Relaxed structures: Sc4Rh2Ga

In Sc4Rh2Ga, one Ga atom in 4 was replaced by Al or Zn. All runs used one cell of 28 atoms, in which the atoms and the lattice relaxed.

Sc4Rh2Ga (R-3m), relaxed in PBEsol:
{"group": "R-3m", "cell": {"a": 4.554, "c": 21.8}, "sites": [["Ga", "3a", 0, 0, 0], ["Rh", "6c", 0, 0, 0.2542], ["Sc", "6c", 0, 0, 0.1301], ["Sc", "6c", 0, 0, 0.3827]]}

Sc4Rh2Ga (R-3m), relaxed in r2SCAN+SOC:
{"group": "R-3m", "cell": {"a": 4.59, "c": 22.004}, "sites": [["Ga", "3a", 0, 0, 0], ["Rh", "6c", 0, 0, 0.2539], ["Sc", "6c", 0, 0, 0.13], ["Sc", "6c", 0, 0, 0.3825]]}

Sc4Rh2Ga (R-3m), relaxed in HSE06:
{"group": "R-3m", "cell": {"a": 4.595, "c": 21.963}, "sites": [["Ga", "3a", 0, 0, 0], ["Rh", "6c", 0, 0, 0.2545], ["Sc", "6c", 0, 0, 0.1304], ["Sc", "6c", 0, 0, 0.3832]]}

Sc4Rh2Ga (R-3m), relaxed in HISS:
{"group": "R-3m", "cell": {"a": 4.588, "c": 21.929}, "sites": [["Ga", "3a", 0, 0, 0], ["Rh", "6c", 0, 0, 0.2549], ["Sc", "6c", 0, 0, 0.1304], ["Sc", "6c", 0, 0, 0.3834]]}

Al substituting for Ga in Sc4Rh2Ga (R-3m), 1 in 4, relaxed in r2SCAN:
{"group": "R-3m", "cell": {"a": 9.195, "c": 21.986}, "sites": [["Al", "3a", 0, 0, 0], ["Ga", "9e", 0, 0.5, 0], ["Rh", "6c", 0, 0, 0.254], ["Rh", "18h", 0.0022, 0.5011, 0.7457], ["Sc", "6c", 0, 0, 0.131], ["Sc", "6c", 0, 0, 0.3822], ["Sc", "18h", 0.0015, 0.5008, 0.3831], ["Sc", "18h", 0.002, 0.501, 0.13]]}

Al substituting for Ga in Sc4Rh2Ga (R-3m), 1 in 4, relaxed in PBEsol:
{"group": "R-3m", "cell": {"a": 9.124, "c": 21.777}, "sites": [["Al", "3a", 0, 0, 0], ["Ga", "9e", 0, 0.5, 0], ["Rh", "6c", 0, 0, 0.2544], ["Rh", "18h", 0.0022, 0.5011, 0.7454], ["Sc", "6c", 0, 0, 0.1311], ["Sc", "6c", 0, 0, 0.3825], ["Sc", "18h", 0.0016, 0.5008, 0.3833], ["Sc", "18h", 0.0019, 0.5009, 0.1301]]}

Al substituting for Ga in Sc4Rh2Ga (R-3m), 1 in 4, relaxed in r2SCAN+SOC:
{"group": "R-3m", "cell": {"a": 9.197, "c": 21.975}, "sites": [["Al", "3a", 0, 0, 0], ["Ga", "9e", 0, 0.5, 0], ["Rh", "6c", 0, 0, 0.254], ["Rh", "18h", 0.0022, 0.5011, 0.7456], ["Sc", "6c", 0, 0, 0.131], ["Sc", "6c", 0, 0, 0.3823], ["Sc", "18h", 0.0015, 0.5008, 0.3831], ["Sc", "18h", 0.002, 0.501, 0.13]]}

Al substituting for Ga in Sc4Rh2Ga (R-3m), 1 in 4, relaxed in HSE06:
{"group": "R-3m", "cell": {"a": 9.206, "c": 21.935}, "sites": [["Al", "3a", 0, 0, 0], ["Ga", "9e", 0, 0.5, 0], ["Rh", "6c", 0, 0, 0.2547], ["Rh", "18h", 0.0018, 0.5009, 0.7451], ["Sc", "6c", 0, 0, 0.1313], ["Sc", "6c", 0, 0, 0.3829], ["Sc", "18h", 0.001, 0.5005, 0.3838], ["Sc", "18h", 0.002, 0.501, 0.1304]]}

Al substituting for Ga in Sc4Rh2Ga (R-3m), 1 in 4, relaxed in HISS:
{"group": "R-3m", "cell": {"a": 9.193, "c": 21.901}, "sites": [["Al", "3a", 0, 0, 0], ["Ga", "9e", 0, 0.5, 0], ["Rh", "6c", 0, 0, 0.2551], ["Rh", "18h", 0.0016, 0.5008, 0.7448], ["Sc", "6c", 0, 0, 0.1315], ["Sc", "6c", 0, 0, 0.3831], ["Sc", "18h", 0.0009, 0.5005, 0.384], ["Sc", "18h", 0.0022, 0.5011, 0.1305]]}

Zn substituting for Ga in Sc4Rh2Ga (R-3m), 1 in 4, relaxed in r2SCAN:
{"group": "R-3m", "cell": {"a": 9.181, "c": 21.975}, "sites": [["Ga", "9e", 0, 0.5, 0], ["Rh", "6c", 0, 0, 0.2542], ["Rh", "18h", 0.0001, 0.5, 0.7462], ["Sc", "6c", 0, 0, 0.1294], ["Sc", "6c", 0, 0, 0.383], ["Sc", "18h", 0.0013, 0.5006, 0.87], ["Sc", "18h", 0.0014, 0.5007, 0.6182], ["Zn", "3a", 0, 0, 0]]}

Zn substituting for Ga in Sc4Rh2Ga (R-3m), 1 in 4, relaxed in PBEsol:
{"group": "R-3m", "cell": {"a": 9.107, "c": 21.776}, "sites": [["Ga", "9e", 0, 0.5, 0], ["Rh", "6c", 0, 0, 0.2545], ["Rh", "18h", 0, 0.5, 0.2541], ["Sc", "6c", 0, 0, 0.1295], ["Sc", "6c", 0, 0, 0.3832], ["Sc", "18h", 0.0013, 0.5007, 0.618], ["Sc", "18h", 0.0015, 0.5008, 0.8699], ["Zn", "3a", 0, 0, 0]]}

Zn substituting for Ga in Sc4Rh2Ga (R-3m), 1 in 4, relaxed in r2SCAN+SOC:
{"group": "R-3m", "cell": {"a": 9.183, "c": 21.962}, "sites": [["Ga", "9e", 0, 0.5, 0], ["Rh", "6c", 0, 0, 0.2542], ["Rh", "18h", 0, 0.5, 0.7462], ["Sc", "6c", 0, 0, 0.1295], ["Sc", "6c", 0, 0, 0.383], ["Sc", "18h", 0.0012, 0.5006, 0.87], ["Sc", "18h", 0.0015, 0.5007, 0.6181], ["Zn", "3a", 0, 0, 0]]}

Zn substituting for Ga in Sc4Rh2Ga (R-3m), 1 in 4, relaxed in HSE06:
{"group": "R-3m", "cell": {"a": 9.205, "c": 21.886}, "sites": [["Ga", "9e", 0, 0.5, 0], ["Rh", "6c", 0, 0, 0.255], ["Rh", "18h", 0, 0.5, 0.2544], ["Sc", "6c", 0, 0, 0.1301], ["Sc", "6c", 0, 0, 0.3838], ["Sc", "18h", 0.0008, 0.5004, 0.8694], ["Sc", "18h", 0.0014, 0.5007, 0.6173], ["Zn", "3a", 0, 0, 0]]}

Zn substituting for Ga in Sc4Rh2Ga (R-3m), 1 in 4, relaxed in HISS:
{"group": "R-3m", "cell": {"a": 9.196, "c": 21.84}, "sites": [["Ga", "9e", 0, 0.5, 0], ["Rh", "6c", 0, 0, 0.2555], ["Rh", "18h", 0.0001, 0.5, 0.2548], ["Sc", "6c", 0, 0, 0.1303], ["Sc", "6c", 0, 0, 0.3841], ["Sc", "18h", 0.0005, 0.5002, 0.8693], ["Sc", "18h", 0.0016, 0.5008, 0.617], ["Zn", "3a", 0, 0, 0]]}
